Relaxed structures: Hf3ZrN3

In Hf3ZrN3, every Zr atom was replaced by Ti, Nb or Ta. Each began in the structure of Hf3ZrN3, and the atoms and the lattice relaxed within its symmetry.

Hf3ZrN3 (R3m), relaxed in r2SCAN+D3(BJ)-ATM:
{"group": "R3m", "cell": {"a": 3.197, "c": 31.584}, "sites": [["Hf", "3a", 0, 0, 0.3747], ["Hf", "3a", 0, 0, 0.6258], ["Hf", "3a", 0, 0, 0.7911], ["N", "3a", 0, 0, 0.0025], ["N", "3a", 0, 0, 0.4988], ["N", "3a", 0, 0, 0.9159], ["Zr", "3a", 0, 0, 0.2062]]}

Hf3ZrN3 (R3m), relaxed in HSEsol:
{"group": "R3m", "cell": {"a": 3.186, "c": 31.308}, "sites": [["Hf", "3a", 0, 0, 0.3742], ["Hf", "3a", 0, 0, 0.6256], ["Hf", "3a", 0, 0, 0.7918], ["N", "3a", 0, 0, 0.0023], ["N", "3a", 0, 0, 0.4989], ["N", "3a", 0, 0, 0.9159], ["Zr", "3a", 0, 0, 0.2062]]}

Hf3TiN3 (R3m), relaxed in r2SCAN:
{"group": "R3m", "cell": {"a": 3.138, "c": 31.04}, "sites": [["Hf", "3a", 0, 0, 0.2062], ["Hf", "3a", 0, 0, 0.3767], ["Hf", "3a", 0, 0, 0.6247], ["N", "3a", 0, 0, 0.0874], ["N", "3a", 0, 0, 0.4971], ["N", "3a", 0, 0, 0.9989], ["Ti", "3a", 0, 0, 0.7941]]}

Hf3TiN3 (R3m), relaxed in PBEsol:
{"group": "R3m", "cell": {"a": 3.118, "c": 30.841}, "sites": [["Hf", "3a", 0, 0, 0.2059], ["Hf", "3a", 0, 0, 0.3767], ["Hf", "3a", 0, 0, 0.6247], ["N", "3a", 0, 0, 0.0874], ["N", "3a", 0, 0, 0.4972], ["N", "3a", 0, 0, 0.999], ["Ti", "3a", 0, 0, 0.7941]]}

Hf3TiN3 (R3m), relaxed in r2SCAN+D3(BJ)-ATM:
{"group": "R3m", "cell": {"a": 3.13, "c": 30.979}, "sites": [["Hf", "3a", 0, 0, 0.2063], ["Hf", "3a", 0, 0, 0.3767], ["Hf", "3a", 0, 0, 0.6245], ["N", "3a", 0, 0, 0.0875], ["N", "3a", 0, 0, 0.497], ["N", "3a", 0, 0, 0.9989], ["Ti", "3a", 0, 0, 0.794]]}

Hf3TiN3 (R3m), relaxed in HSE06:
{"group": "R3m", "cell": {"a": 3.138, "c": 30.935}, "sites": [["Hf", "3a", 0, 0, 0.3751], ["Hf", "3a", 0, 0, 0.6232], ["Hf", "3a", 0, 0, 0.7942], ["N", "3a", 0, 0, 0.0009], ["N", "3a", 0, 0, 0.5033], ["N", "3a", 0, 0, 0.9123], ["Ti", "3a", 0, 0, 0.2059]]}

Hf3TiN3 (R3m), relaxed in HSEsol:
{"group": "R3m", "cell": {"a": 3.116, "c": 30.732}, "sites": [["Hf", "3a", 0, 0, 0.2057], ["Hf", "3a", 0, 0, 0.3768], ["Hf", "3a", 0, 0, 0.6249], ["N", "3a", 0, 0, 0.0877], ["N", "3a", 0, 0, 0.4967], ["N", "3a", 0, 0, 0.9991], ["Ti", "3a", 0, 0, 0.7941]]}

Hf3NbN3 (R3m), relaxed in PBEsol:
{"group": "R3m", "cell": {"a": 3.163, "c": 30.907}, "sites": [["Hf", "3a", 0, 0, 0.2059], ["Hf", "3a", 0, 0, 0.375], ["Hf", "3a", 0, 0, 0.6251], ["N", "3a", 0, 0, 0.0857], ["N", "3a", 0, 0, 0.5008], ["N", "3a", 0, 0, 0.9977], ["Nb", "3a", 0, 0, 0.7947]]}

Hf3NbN3 (R3m), relaxed in r2SCAN+D3(BJ)-ATM:
{"group": "R3m", "cell": {"a": 3.175, "c": 31.068}, "sites": [["Hf", "3a", 0, 0, 0.375], ["Hf", "3a", 0, 0, 0.6251], ["Hf", "3a", 0, 0, 0.7937], ["N", "3a", 0, 0, 0.0025], ["N", "3a", 0, 0, 0.4993], ["N", "3a", 0, 0, 0.9143], ["Nb", "3a", 0, 0, 0.2052]]}

Hf3NbN3 (R3m), relaxed in HSE06:
{"group": "R3m", "cell": {"a": 3.177, "c": 31.049}, "sites": [["Hf", "3a", 0, 0, 0.3747], ["Hf", "3a", 0, 0, 0.6249], ["Hf", "3a", 0, 0, 0.7943], ["N", "3a", 0, 0, 0.0023], ["N", "3a", 0, 0, 0.4994], ["N", "3a", 0, 0, 0.9142], ["Nb", "3a", 0, 0, 0.2051]]}

Hf3NbN3 (R3m), relaxed in HSEsol:
{"group": "R3m", "cell": {"a": 3.157, "c": 30.843}, "sites": [["Hf", "3a", 0, 0, 0.3747], ["Hf", "3a", 0, 0, 0.6249], ["Hf", "3a", 0, 0, 0.7943], ["N", "3a", 0, 0, 0.0023], ["N", "3a", 0, 0, 0.4993], ["N", "3a", 0, 0, 0.9143], ["Nb", "3a", 0, 0, 0.2052]]}

Hf3TaN3 (R3m), relaxed in PBEsol:
{"group": "R3m", "cell": {"a": 3.157, "c": 30.909}, "sites": [["Hf", "3a", 0, 0, 0.3753], ["Hf", "3a", 0, 0, 0.6251], ["Hf", "3a", 0, 0, 0.7934], ["N", "3a", 0, 0, 0.002], ["N", "3a", 0, 0, 0.5008], ["N", "3a", 0, 0, 0.9131], ["Ta", "3a", 0, 0, 0.2053]]}

Hf3TaN3 (R3m), relaxed in r2SCAN+D3(BJ)-ATM:
{"group": "R3m", "cell": {"a": 3.165, "c": 31.103}, "sites": [["Hf", "3a", 0, 0, 0.3756], ["Hf", "3a", 0, 0, 0.625], ["Hf", "3a", 0, 0, 0.7928], ["N", "3a", 0, 0, 0.002], ["N", "3a", 0, 0, 0.5016], ["N", "3a", 0, 0, 0.9126], ["Ta", "3a", 0, 0, 0.2054]]}

Hf3TaN3 (R3m), relaxed in HSE06:
{"group": "R3m", "cell": {"a": 3.169, "c": 31.112}, "sites": [["Hf", "3a", 0, 0, 0.3753], ["Hf", "3a", 0, 0, 0.625], ["Hf", "3a", 0, 0, 0.7932], ["N", "3a", 0, 0, 0.0019], ["N", "3a", 0, 0, 0.5016], ["N", "3a", 0, 0, 0.9126], ["Ta", "3a", 0, 0, 0.2053]]}

Hf3TaN3 (R3m), relaxed in HSEsol:
{"group": "R3m", "cell": {"a": 3.15, "c": 30.886}, "sites": [["Hf", "3a", 0, 0, 0.3752], ["Hf", "3a", 0, 0, 0.6251], ["Hf", "3a", 0, 0, 0.7934], ["N", "3a", 0, 0, 0.002], ["N", "3a", 0, 0, 0.5012], ["N", "3a", 0, 0, 0.9129], ["Ta", "3a", 0, 0, 0.2053]]}

Hf3TaN3 (R3m), held on the lattice of Hf3ZrN3, relaxed in r2SCAN:
{"group": "R3m", "cell": {"a": 3.204, "c": 31.646}, "sites": [["Hf", "3a", 0, 0, 0.3751], ["Hf", "3a", 0, 0, 0.625], ["Hf", "3a", 0, 0, 0.7934], ["N", "3a", 0, 0, 0.0019], ["N", "3a", 0, 0, 0.502], ["N", "3a", 0, 0, 0.9124], ["Ta", "3a", 0, 0, 0.2053]]}

Hf3TaN3 (R3m), held on the lattice of Hf3ZrN3, relaxed in PBEsol:
{"group": "R3m", "cell": {"a": 3.183, "c": 31.429}, "sites": [["Hf", "3a", 0, 0, 0.206], ["Hf", "3a", 0, 0, 0.375], ["Hf", "3a", 0, 0, 0.6252], ["N", "3a", 0, 0, 0.0871], ["N", "3a", 0, 0, 0.4989], ["N", "3a", 0, 0, 0.9982], ["Ta", "3a", 0, 0, 0.7946]]}

Hf3TaN3 (R3m), held on the lattice of Hf3ZrN3, relaxed in r2SCAN+D3(BJ)-ATM:
{"group": "R3m", "cell": {"a": 3.197, "c": 31.585}, "sites": [["Hf", "3a", 0, 0, 0.2067], ["Hf", "3a", 0, 0, 0.375], ["Hf", "3a", 0, 0, 0.6248], ["N", "3a", 0, 0, 0.0876], ["N", "3a", 0, 0, 0.498], ["N", "3a", 0, 0, 0.9981], ["Ta", "3a", 0, 0, 0.7946]]}

Hf3TaN3 (R3m), held on the lattice of Hf3ZrN3, relaxed in HSE06:
{"group": "R3m", "cell": {"a": 3.206, "c": 31.527}, "sites": [["Hf", "3a", 0, 0, 0.2062], ["Hf", "3a", 0, 0, 0.3751], ["Hf", "3a", 0, 0, 0.6252], ["N", "3a", 0, 0, 0.0875], ["N", "3a", 0, 0, 0.4981], ["N", "3a", 0, 0, 0.9982], ["Ta", "3a", 0, 0, 0.7947]]}

Hf3TaN3 (R3m), held on the lattice of Hf3ZrN3, relaxed in HSEsol:
{"group": "R3m", "cell": {"a": 3.186, "c": 31.306}, "sites": [["Hf", "3a", 0, 0, 0.206], ["Hf", "3a", 0, 0, 0.375], ["Hf", "3a", 0, 0, 0.6253], ["N", "3a", 0, 0, 0.0873], ["N", "3a", 0, 0, 0.4984], ["N", "3a", 0, 0, 0.9981], ["Ta", "3a", 0, 0, 0.7947]]}
